Relaxed structures: GaSF

In a sheet of GaSF, one Ga atom in 12 was replaced by Ge, Cd or Sn. All runs used one cell of 36 atoms, in which the atoms and the in-plane lattice relaxed.

A sheet of GaSF, relaxed in r2SCAN:
36
Lattice="10.1499 0 0 -5.0749 10.8678 0 0 0 17.1837" pbc="T T F"
F 4.075 0 6.485
F 9.15 0 6.485
F -0.999 3.623 6.485
F 4.075 3.623 6.485
F -0.999 7.245 6.485
F 4.075 7.245 6.485
S 1.604 1.811 7.446
S 6.679 1.811 7.446
S 1.604 5.434 7.446
S 6.679 5.434 7.446
S -3.471 9.057 7.446
S 1.604 9.057 7.446
Ga 0.226 0 7.738
Ga 5.301 0 7.738
Ga 0.226 3.623 7.738
Ga 5.301 3.623 7.738
Ga 0.226 7.245 7.738
Ga 5.301 7.245 7.738
Ga 2.764 1.811 9.445
Ga 7.838 1.811 9.445
Ga -2.311 5.434 9.445
Ga 2.764 5.434 9.445
Ga -2.311 9.057 9.445
Ga 2.764 9.057 9.445
S 4.142 0 9.738
S 9.217 0 9.738
S -0.933 3.623 9.738
S 4.142 3.623 9.738
S -0.933 7.245 9.738
S 4.142 7.245 9.738
F 1.538 1.811 10.698
F 6.613 1.811 10.698
F 1.538 5.434 10.698
F 6.613 5.434 10.698
F -3.537 9.057 10.698
F 1.538 9.057 10.698

A sheet of GaSF, relaxed in PBEsol:
36
Lattice="10.0442 0 0 -5.0221 10.8257 0 0 0 17.1837" pbc="T T F"
F 4.006 0 6.494
F 9.028 0 6.494
F -1.016 3.609 6.494
F 4.006 3.609 6.494
F -1.016 7.217 6.494
F 4.006 7.217 6.494
S 1.611 1.804 7.424
S 6.634 1.804 7.424
S 1.611 5.413 7.424
S 6.634 5.413 7.424
S -3.411 9.021 7.424
S 1.611 9.021 7.424
Ga 0.226 0 7.745
Ga 5.249 0 7.745
Ga 0.226 3.609 7.745
Ga 5.249 3.609 7.745
Ga 0.226 7.217 7.745
Ga 5.249 7.217 7.745
Ga 2.738 1.804 9.439
Ga 7.76 1.804 9.439
Ga -2.285 5.413 9.439
Ga 2.738 5.413 9.439
Ga -2.285 9.021 9.439
Ga 2.738 9.021 9.439
S 4.122 0 9.76
S 9.145 0 9.76
S -0.9 3.609 9.76
S 4.122 3.609 9.76
S -0.9 7.217 9.76
S 4.122 7.217 9.76
F 1.495 1.804 10.689
F 6.517 1.804 10.689
F 1.495 5.413 10.689
F 6.517 5.413 10.689
F -3.527 9.021 10.689
F 1.495 9.021 10.689

Ge substituting for Ga in a sheet of GaSF, 1 in 12, spin-polarized, relaxed in r2SCAN:
36
Lattice="10.281 0 0 -5.1405 10.8915 0 0 0 17.1837" pbc="T T F"
F 4.186 0 6.403
F -0.986 3.654 6.447
F 4.154 7.238 6.447
F 4.167 3.604 6.456
F -0.974 7.287 6.456
F 9.442 0 6.961
S 1.668 1.883 7.362
S 6.753 5.44 7.42
S 1.613 5.452 7.42
S -3.472 9.009 7.362
S 6.764 1.811 7.461
S 1.624 9.08 7.461
Ga 5.375 0 7.69
Ga 0.228 3.635 7.712
Ga 5.383 3.632 7.72
Ga 0.242 7.26 7.72
Ga 5.368 7.257 7.712
Ge 0.41 0 8.187
Ga 2.84 1.865 9.357
Ga -2.337 5.432 9.401
Ga 2.803 5.46 9.401
Ga -2.301 9.027 9.357
Ga 7.843 1.839 9.506
Ga 2.702 9.053 9.506
S 4.171 0 9.654
S -0.967 3.611 9.694
S 4.202 3.663 9.708
S -0.938 7.228 9.708
S 4.173 7.28 9.694
S 9.046 0 10.085
F 1.564 1.793 10.566
F -3.576 9.098 10.566
F 6.573 2.081 10.696
F 1.584 5.42 10.66
F 6.724 5.472 10.66
F 1.433 8.81 10.696

Ge substituting for Ga in a sheet of GaSF, 1 in 12, spin-polarized, relaxed in PBEsol:
36
Lattice="10.1737 0 0 -5.0869 10.856 0 0 0 17.1837" pbc="T T F"
F 4.116 0 6.415
F -1.006 3.641 6.462
F 4.098 3.595 6.467
F 4.081 7.215 6.462
F -0.989 7.261 6.467
F 9.323 0 6.938
S 1.676 1.887 7.34
S -3.41 8.969 7.34
S 6.718 1.806 7.443
S 1.619 5.435 7.403
S 6.706 5.421 7.403
S 1.631 9.05 7.443
Ga 5.323 0 7.698
Ga 0.227 3.625 7.721
Ga 5.329 3.619 7.729
Ga 0.242 7.237 7.729
Ga 5.314 7.231 7.721
Ge 0.413 0 8.172
Ga 2.813 1.857 9.349
Ga -2.274 8.999 9.349
Ga -2.311 5.416 9.401
Ga 2.776 5.44 9.401
Ga 7.767 1.83 9.499
Ga 2.68 9.026 9.499
S 4.15 0 9.676
S -0.935 3.601 9.72
S 4.181 3.649 9.735
S -0.906 7.207 9.735
S 4.152 7.255 9.72
S 8.985 0 10.089
F 1.511 1.77 10.544
F -3.576 9.086 10.544
F 6.482 2.051 10.69
F 1.54 5.399 10.657
F 6.627 5.457 10.657
F 1.396 8.805 10.69

Cd substituting for Ga in a sheet of GaSF, 1 in 12, spin-polarized, relaxed in r2SCAN:
36
Lattice="10.2335 0 0 -5.1168 10.868 0 0 0 17.1837" pbc="T T F"
F 8.67 0 6.285
F 4.131 0 6.47
F -0.914 3.545 6.492
F 4.202 7.323 6.492
F 4.106 3.667 6.561
F -1.011 7.201 6.561
Cd 0.086 0 7.432
S 1.767 1.905 7.392
S -3.349 8.963 7.392
S 6.724 1.833 7.462
S 6.751 5.411 7.484
S 1.634 5.457 7.484
S 1.607 9.035 7.462
Ga 5.374 0 7.709
Ga 0.281 3.621 7.774
Ga 5.348 3.622 7.807
Ga 0.231 7.246 7.807
Ga 5.398 7.247 7.774
Ga 2.826 1.81 9.438
Ga -2.291 9.058 9.438
Ga 7.881 1.788 9.482
Ga -2.304 5.413 9.477
Ga 2.813 5.455 9.477
Ga 2.764 9.08 9.482
S 4.207 0 9.719
S -0.925 3.599 9.738
S 4.192 7.269 9.738
S 9.214 0 9.784
S 4.179 3.636 9.795
S -0.938 7.232 9.795
F 1.547 1.785 10.634
F -3.57 9.083 10.634
F 6.619 1.965 10.691
F 6.7 5.409 10.726
F 1.583 5.459 10.726
F 1.502 8.903 10.691

Cd substituting for Ga in a sheet of GaSF, 1 in 12, spin-polarized, relaxed in PBEsol:
36
Lattice="10.129 0 0 -5.0645 10.8058 0 0 0 17.1837" pbc="T T F"
F 4.094 0 6.445
F 8.523 0 6.545
F -0.964 3.589 6.503
F 4.071 3.648 6.527
F -0.994 7.158 6.527
F 4.101 7.217 6.503
S 1.75 1.907 7.346
S -3.314 8.899 7.346
S 6.704 1.823 7.437
S 1.64 8.982 7.437
S 1.647 5.416 7.454
S 6.711 5.39 7.454
Cd 0.147 0 7.58
Ga 5.331 0 7.701
Ga 0.263 3.595 7.771
Ga 5.302 3.607 7.793
Ga 0.238 7.199 7.793
Ga 5.328 7.211 7.771
Ga 2.784 1.81 9.39
Ga -2.281 8.996 9.39
Ga 7.8 1.777 9.482
Ga -2.28 5.388 9.463
Ga 2.785 5.418 9.463
Ga 2.735 9.028 9.482
S 4.171 0 9.707
S -0.895 3.58 9.765
S 4.167 3.611 9.795
S -0.897 7.195 9.795
S 4.17 7.226 9.765
S 9.141 0 9.874
F 1.515 1.787 10.613
F -3.549 9.019 10.613
F 6.509 1.937 10.677
F 1.542 5.411 10.712
F 6.607 5.395 10.712
F 1.444 8.869 10.677

Sn substituting for Ga in a sheet of GaSF, 1 in 12, spin-polarized, relaxed in r2SCAN:
36
Lattice="10.44 0 0 -5.22 10.9142 0 0 0 17.1837" pbc="T T F"
F 4.318 0 6.328
F -0.953 3.707 6.435
F 4.267 7.207 6.435
F 4.262 3.614 6.456
F -0.958 7.3 6.456
F 9.379 0 7.131
S 1.717 1.936 7.341
S -3.503 8.979 7.341
S 6.861 5.432 7.422
S 1.641 5.482 7.422
S 6.862 1.822 7.463
S 1.641 9.092 7.463
Ga 5.479 0 7.638
Ga 5.476 3.641 7.72
Ga 0.256 3.66 7.702
Ga 0.256 7.274 7.72
Ga 5.476 7.254 7.702
Sn 0.389 0 8.438
Ga 2.932 1.904 9.302
Ga -2.288 9.01 9.302
Ga -2.362 5.424 9.385
Ga 2.858 5.49 9.385
Ga 7.904 1.865 9.519
Ga 2.684 9.049 9.519
S 4.241 0 9.578
S -0.99 3.596 9.665
S 4.27 3.699 9.698
S -0.95 7.215 9.698
S 4.23 7.318 9.665
S 8.942 0 10.306
F 1.642 1.742 10.506
F -3.578 9.172 10.506
F 6.65 2.279 10.678
F 1.649 5.401 10.652
F 6.869 5.513 10.652
F 1.43 8.635 10.678

Sn substituting for Ga in a sheet of GaSF, 1 in 12, spin-polarized, relaxed in PBEsol:
36
Lattice="10.3442 0 0 -5.1721 10.8615 0 0 0 17.1837" pbc="T T F"
F 4.276 0 6.319
F -0.975 3.69 6.447
F 4.197 7.171 6.447
F 4.201 3.59 6.469
F -0.971 7.272 6.469
F 9.253 0 7.198
S 1.713 1.919 7.313
S -3.459 8.943 7.313
S 6.836 1.819 7.446
S 6.817 5.41 7.403
S 1.644 5.451 7.403
S 1.664 9.043 7.446
Ga 5.449 0 7.629
Ga 0.252 3.635 7.709
Ga 5.432 3.621 7.73
Ga 0.26 7.241 7.73
Ga 5.425 7.226 7.709
Sn 0.399 0 8.492
Ga 2.916 1.89 9.269
Ga -2.256 8.972 9.269
Ga -2.34 5.401 9.379
Ga 2.832 5.46 9.379
Ga 7.836 1.85 9.519
Ga 2.664 9.012 9.519
S 4.234 0 9.581
S -0.962 3.58 9.69
S 4.251 3.676 9.722
S -0.921 7.185 9.722
S 4.211 7.282 9.69
S 8.87 0 10.355
F 1.588 1.675 10.45
F -3.585 9.187 10.45
F 1.61 5.369 10.646
F 6.782 5.493 10.646
F 6.558 2.248 10.673
F 1.386 8.614 10.673
